Relaxed structures: Ga8P7As

In Ga8P7As, one P atom in 14 (site 3 of 3) was replaced by N, Ge or Sn. All runs used one cell of 32 atoms, in which the atoms and the lattice relaxed.

Ga8P7As (R3), relaxed in r2SCAN:
{"group": "R3", "cell": {"a": 9.511, "c": 11.639}, "sites": [["As", "3a", 0, 0, 0.8601], ["Ga", "3a", 0, 0, 0.3422], ["Ga", "3a", 0, 0, 0.6546], ["Ga", "9b", 0.0417, 0.2713, 0.1132], ["Ga", "9b", 0.0989, 0.7115, 0.5537], ["P", "3a", 0, 0, 0.1431], ["P", "9b", 0.0225, 0.2607, 0.6183], ["P", "9b", 0.0978, 0.6919, 0.0482]]}

Ga8P7As (R3), relaxed in r2SCAN+D3(BJ):
{"group": "R3", "cell": {"a": 9.456, "c": 11.573}, "sites": [["As", "3a", 0, 0, 0.8603], ["Ga", "3a", 0, 0, 0.3427], ["Ga", "3a", 0, 0, 0.6541], ["Ga", "9b", 0.0411, 0.2709, 0.1133], ["Ga", "9b", 0.0986, 0.711, 0.5535], ["P", "3a", 0, 0, 0.1429], ["P", "9b", 0.0221, 0.2605, 0.6184], ["P", "9b", 0.0976, 0.6917, 0.0481]]}

Ga8P7As (R3), relaxed in HSE12s:
{"group": "R3", "cell": {"a": 9.507, "c": 11.635}, "sites": [["As", "3a", 0, 0, 0.8607], ["Ga", "3a", 0, 0, 0.3419], ["Ga", "3a", 0, 0, 0.6551], ["Ga", "9b", 0.0422, 0.2716, 0.1129], ["Ga", "9b", 0.0991, 0.7121, 0.5539], ["P", "3a", 0, 0, 0.1425], ["P", "9b", 0.0216, 0.2603, 0.6184], ["P", "9b", 0.0973, 0.6911, 0.0481]]}

Ga8P7As (R3), relaxed in HSE06:
{"group": "R3", "cell": {"a": 9.513, "c": 11.642}, "sites": [["As", "3a", 0, 0, 0.8609], ["Ga", "3a", 0, 0, 0.3419], ["Ga", "3a", 0, 0, 0.6551], ["Ga", "9b", 0.0421, 0.2715, 0.1129], ["Ga", "9b", 0.0991, 0.7121, 0.5539], ["P", "3a", 0, 0, 0.1424], ["P", "9b", 0.0214, 0.2602, 0.6185], ["P", "9b", 0.0973, 0.6909, 0.048]]}

N substituting for P (site 3 of 3) in Ga8P7As (R3), 1 in 14, relaxed in r2SCAN:
{"group": "R3", "cell": {"a": 9.396, "c": 23.098}, "sites": [["As", "3a", 0, 0, 0.4311], ["As", "3a", 0, 0, 0.929], ["Ga", "3a", 0, 0, 0.1628], ["Ga", "3a", 0, 0, 0.328], ["Ga", "3a", 0, 0, 0.6734], ["Ga", "3a", 0, 0, 0.8253], ["Ga", "9b", 0.0456, 0.2818, 0.9411], ["Ga", "9b", 0.0516, 0.2789, 0.443], ["Ga", "9b", 0.099, 0.7035, 0.2246], ["Ga", "9b", 0.1378, 0.7056, 0.725], ["N", "3a", 0, 0, 0.0769], ["P", "3a", 0, 0, 0.573], ["P", "9b", 0.0283, 0.2669, 0.6908], ["P", "9b", 0.0296, 0.2621, 0.1887], ["P", "9b", 0.0856, 0.6784, 0.4748], ["P", "9b", 0.0928, 0.6931, 0.9787]]}

N substituting for P (site 3 of 3) in Ga8P7As (R3), 1 in 14, relaxed in PBEsol:
{"group": "R3", "cell": {"a": 9.34, "c": 22.971}, "sites": [["As", "3a", 0, 0, 0.4326], ["As", "3a", 0, 0, 0.9292], ["Ga", "3a", 0, 0, 0.1629], ["Ga", "3a", 0, 0, 0.3283], ["Ga", "3a", 0, 0, 0.6735], ["Ga", "3a", 0, 0, 0.8243], ["Ga", "9b", 0.046, 0.2828, 0.9409], ["Ga", "9b", 0.0527, 0.4397, 0.1099], ["Ga", "9b", 0.0974, 0.7014, 0.2249], ["Ga", "9b", 0.1392, 0.705, 0.7246], ["N", "3a", 0, 0, 0.0765], ["P", "3a", 0, 0, 0.5721], ["P", "9b", 0.0262, 0.2655, 0.6904], ["P", "9b", 0.0291, 0.2617, 0.1885], ["P", "9b", 0.0825, 0.6731, 0.4748], ["P", "9b", 0.091, 0.6905, 0.9796]]}

N substituting for P (site 3 of 3) in Ga8P7As (R3), 1 in 14, relaxed in r2SCAN+D3(BJ):
{"group": "R3", "cell": {"a": 9.344, "c": 22.967}, "sites": [["As", "3a", 0, 0, 0.4313], ["As", "3a", 0, 0, 0.9292], ["Ga", "3a", 0, 0, 0.163], ["Ga", "3a", 0, 0, 0.3278], ["Ga", "3a", 0, 0, 0.6736], ["Ga", "3a", 0, 0, 0.825], ["Ga", "9b", 0.0452, 0.2817, 0.941], ["Ga", "9b", 0.0514, 0.279, 0.443], ["Ga", "9b", 0.0985, 0.7027, 0.2247], ["Ga", "9b", 0.1375, 0.7049, 0.725], ["N", "3a", 0, 0, 0.0768], ["P", "3a", 0, 0, 0.5729], ["P", "9b", 0.0281, 0.2667, 0.6907], ["P", "9b", 0.0295, 0.262, 0.1887], ["P", "9b", 0.0852, 0.6777, 0.4748], ["P", "9b", 0.0926, 0.6927, 0.9789]]}

N substituting for P (site 3 of 3) in Ga8P7As (R3), 1 in 14, relaxed in HSE12s:
{"group": "R3", "cell": {"a": 9.387, "c": 23.083}, "sites": [["As", "3a", 0, 0, 0.4316], ["As", "3a", 0, 0, 0.9292], ["Ga", "3a", 0, 0, 0.1624], ["Ga", "3a", 0, 0, 0.3285], ["Ga", "3a", 0, 0, 0.6732], ["Ga", "3a", 0, 0, 0.8253], ["Ga", "9b", 0.0466, 0.2827, 0.941], ["Ga", "9b", 0.0531, 0.2796, 0.4431], ["Ga", "9b", 0.0987, 0.7035, 0.2246], ["Ga", "9b", 0.14, 0.7061, 0.7249], ["N", "3a", 0, 0, 0.0769], ["P", "3a", 0, 0, 0.5727], ["P", "9b", 0.0278, 0.2667, 0.6907], ["P", "9b", 0.0293, 0.262, 0.1886], ["P", "9b", 0.0843, 0.6764, 0.4747], ["P", "9b", 0.0921, 0.6924, 0.9792]]}

N substituting for P (site 3 of 3) in Ga8P7As (R3), 1 in 14, relaxed in HSE06:
{"group": "R3", "cell": {"a": 9.395, "c": 23.1}, "sites": [["As", "3a", 0, 0, 0.4317], ["As", "3a", 0, 0, 0.9293], ["Ga", "3a", 0, 0, 0.1626], ["Ga", "3a", 0, 0, 0.3285], ["Ga", "3a", 0, 0, 0.6732], ["Ga", "3a", 0, 0, 0.8253], ["Ga", "9b", 0.0466, 0.2827, 0.941], ["Ga", "9b", 0.0531, 0.2797, 0.4431], ["Ga", "9b", 0.0987, 0.7034, 0.2246], ["Ga", "9b", 0.1394, 0.706, 0.7248], ["N", "3a", 0, 0, 0.0768], ["P", "3a", 0, 0, 0.5726], ["P", "9b", 0.0276, 0.2665, 0.6906], ["P", "9b", 0.0292, 0.2619, 0.1886], ["P", "9b", 0.0844, 0.6763, 0.4748], ["P", "9b", 0.092, 0.6921, 0.9792]]}

Ge substituting for P (site 3 of 3) in Ga8P7As (R3), 1 in 14, relaxed in r2SCAN:
{"group": "R3", "cell": {"a": 9.552, "c": 23.174}, "sites": [["As", "3a", 0, 0, 0.4295], ["As", "3a", 0, 0, 0.935], ["Ga", "3a", 0, 0, 0.1717], ["Ga", "3a", 0, 0, 0.3253], ["Ga", "3a", 0, 0, 0.6708], ["Ga", "3a", 0, 0, 0.8296], ["Ga", "9b", 0.0436, 0.2802, 0.4431], ["Ga", "9b", 0.0466, 0.2814, 0.9442], ["Ga", "9b", 0.0981, 0.7062, 0.724], ["Ga", "9b", 0.1047, 0.7101, 0.2227], ["Ge", "3a", 0, 0, 0.0661], ["P", "3a", 0, 0, 0.5702], ["P", "9b", 0.0236, 0.259, 0.1905], ["P", "9b", 0.0265, 0.2596, 0.6907], ["P", "9b", 0.0946, 0.6858, 0.9754], ["P", "9b", 0.0993, 0.6923, 0.4767]]}

Ge substituting for P (site 3 of 3) in Ga8P7As (R3), 1 in 14, relaxed in PBEsol:
{"group": "R3", "cell": {"a": 9.497, "c": 23.044}, "sites": [["As", "3a", 0, 0, 0.4304], ["As", "3a", 0, 0, 0.9364], ["Ga", "3a", 0, 0, 0.1717], ["Ga", "3a", 0, 0, 0.3248], ["Ga", "3a", 0, 0, 0.6707], ["Ga", "3a", 0, 0, 0.8298], ["Ga", "9b", 0.0436, 0.2806, 0.443], ["Ga", "9b", 0.0478, 0.2821, 0.9443], ["Ga", "9b", 0.0971, 0.7057, 0.7242], ["Ga", "9b", 0.1054, 0.7107, 0.2226], ["Ge", "3a", 0, 0, 0.0649], ["P", "3a", 0, 0, 0.569], ["P", "9b", 0.0205, 0.2573, 0.1901], ["P", "9b", 0.0247, 0.2587, 0.6904], ["P", "9b", 0.0925, 0.6819, 0.9758], ["P", "9b", 0.0982, 0.6899, 0.4771]]}

Ge substituting for P (site 3 of 3) in Ga8P7As (R3), 1 in 14, relaxed in r2SCAN+D3(BJ):
{"group": "R3", "cell": {"a": 9.499, "c": 23.042}, "sites": [["As", "3a", 0, 0, 0.4295], ["As", "3a", 0, 0, 0.9352], ["Ga", "3a", 0, 0, 0.172], ["Ga", "3a", 0, 0, 0.3249], ["Ga", "3a", 0, 0, 0.6711], ["Ga", "3a", 0, 0, 0.8294], ["Ga", "9b", 0.043, 0.2799, 0.4429], ["Ga", "9b", 0.0464, 0.2813, 0.9441], ["Ga", "9b", 0.0976, 0.7056, 0.7242], ["Ga", "9b", 0.1046, 0.7097, 0.2228], ["Ge", "3a", 0, 0, 0.0659], ["P", "3a", 0, 0, 0.5701], ["P", "9b", 0.0233, 0.2588, 0.1903], ["P", "9b", 0.0264, 0.2595, 0.6906], ["P", "9b", 0.0943, 0.6853, 0.9755], ["P", "9b", 0.0993, 0.6921, 0.4768]]}

Sn substituting for P (site 3 of 3) in Ga8P7As (R3), 1 in 14, relaxed in r2SCAN:
{"group": "R3", "cell": {"a": 9.613, "c": 23.234}, "sites": [["As", "3a", 0, 0, 0.4283], ["As", "3a", 0, 0, 0.936], ["Ga", "3a", 0, 0, 0.1786], ["Ga", "3a", 0, 0, 0.3241], ["Ga", "3a", 0, 0, 0.6701], ["Ga", "3a", 0, 0, 0.8302], ["Ga", "9b", 0.0402, 0.2801, 0.4425], ["Ga", "9b", 0.0476, 0.2822, 0.9446], ["Ga", "9b", 0.0841, 0.7062, 0.7239], ["Ga", "9b", 0.1062, 0.7109, 0.2222], ["P", "3a", 0, 0, 0.5698], ["P", "9b", 0.0238, 0.2585, 0.1906], ["P", "9b", 0.0282, 0.2592, 0.6906], ["P", "9b", 0.0953, 0.6844, 0.9742], ["P", "9b", 0.1049, 0.6986, 0.4773], ["Sn", "3a", 0, 0, 0.0651]]}

Sn substituting for P (site 3 of 3) in Ga8P7As (R3), 1 in 14, relaxed in PBEsol:
{"group": "R3", "cell": {"a": 9.556, "c": 23.089}, "sites": [["As", "3a", 0, 0, 0.4285], ["As", "3a", 0, 0, 0.9371], ["Ga", "3a", 0, 0, 0.181], ["Ga", "3a", 0, 0, 0.3227], ["Ga", "3a", 0, 0, 0.6698], ["Ga", "3a", 0, 0, 0.8303], ["Ga", "9b", 0.0393, 0.2799, 0.442], ["Ga", "9b", 0.0485, 0.2823, 0.9446], ["Ga", "9b", 0.0828, 0.7052, 0.7243], ["Ga", "9b", 0.1073, 0.7117, 0.222], ["P", "3a", 0, 0, 0.5684], ["P", "9b", 0.0203, 0.2568, 0.1902], ["P", "9b", 0.0272, 0.2588, 0.6901], ["P", "9b", 0.0931, 0.6808, 0.9745], ["P", "9b", 0.1045, 0.6976, 0.4777], ["Sn", "3a", 0, 0, 0.066]]}

Sn substituting for P (site 3 of 3) in Ga8P7As (R3), 1 in 14, relaxed in r2SCAN+D3(BJ):
{"group": "R3", "cell": {"a": 9.558, "c": 23.102}, "sites": [["As", "3a", 0, 0, 0.4283], ["As", "3a", 0, 0, 0.9362], ["Ga", "3a", 0, 0, 0.1792], ["Ga", "3a", 0, 0, 0.3236], ["Ga", "3a", 0, 0, 0.6702], ["Ga", "3a", 0, 0, 0.8301], ["Ga", "9b", 0.0396, 0.2797, 0.4423], ["Ga", "9b", 0.0473, 0.2819, 0.9445], ["Ga", "9b", 0.0835, 0.7056, 0.7241], ["Ga", "9b", 0.1063, 0.7106, 0.2223], ["P", "3a", 0, 0, 0.5695], ["P", "9b", 0.0232, 0.2583, 0.1905], ["P", "9b", 0.0281, 0.2591, 0.6905], ["P", "9b", 0.095, 0.6839, 0.9743], ["P", "9b", 0.1049, 0.6985, 0.4775], ["Sn", "3a", 0, 0, 0.0653]]}
